Monoclinic Nb2CoMo6 from first principles

Nb2CoMo6 was derived from Nb2WMo6 (C2/m) by replacing W by Co.

Method
The geometry is from PBEsol (VASP, 450 eV cutoff) under symmetry constraints. Single-point runs followed with r2SCAN (Quantum ESPRESSO). Values from the machine-learned potential SevenNet-l3i5 follow a separate relaxation.

Computing times, on virtual CPUs of a shared Intel Xeon server
Method | k-points | One run
PBEsol (VASP) | 8×8×7 | not given
r2SCAN (Quantum ESPRESSO) | 8×8×7 | 45 min on 16 CPUs
SevenNet-l3i5 | n/a | under 1 s on 1 CPU
One run is the wall time to compute the 9-atom cell from scratch, at fixed geometry with those k-points, plus any analysis of its bands, orbitals and charges, which differs between methods.

The density of states is a broadened average over interpolated bands, and can be 20% or more from the value at the Fermi level itself. The spins were started parallel, and another order may lie lower.

Properties
Formation energy (eV/atom): PBEsol gives 0.051, SevenNet-l3i5 gives −0.030
Spin moment per atom (μB): PBEsol gives 0.19, r2SCAN gives 0.27
Volume per atom (Å³): PBEsol gives 15.30, SevenNet-l3i5 gives 15.75
Bulk modulus (GPa): SevenNet-l3i5 gives 239
Density of states at E_F (states/eV per atom): PBEsol gives 0.90, r2SCAN gives 0.71

It has no band gap in PBEsol, and the states at the Fermi level are mainly Mo d and Co d.

Stability
At 0 K, SevenNet-l3i5 finds no imaginary vibration in a supercell of 72 atoms. In PBEsol it is unstable against its elements.

Structure
The crystal is monoclinic (C2/m). Its primitive cell in POSCAR format:
Nb2CoMo6
1.0
6.4708 -2.2169 0.0039
6.4708 2.2169 0.0039
-1.8904 0 4.7992
Nb Mo Co
2 6 1
Direct
0.1114 0.1114 0.5548
0.8886 0.8886 0.4452
0.2224 0.2224 0.1142
0.7776 0.7776 0.8858
0.3344 0.3344 0.6709
0.6656 0.6656 0.3291
0.4459 0.4459 0.2212
0.5541 0.5541 0.7788
0 0 0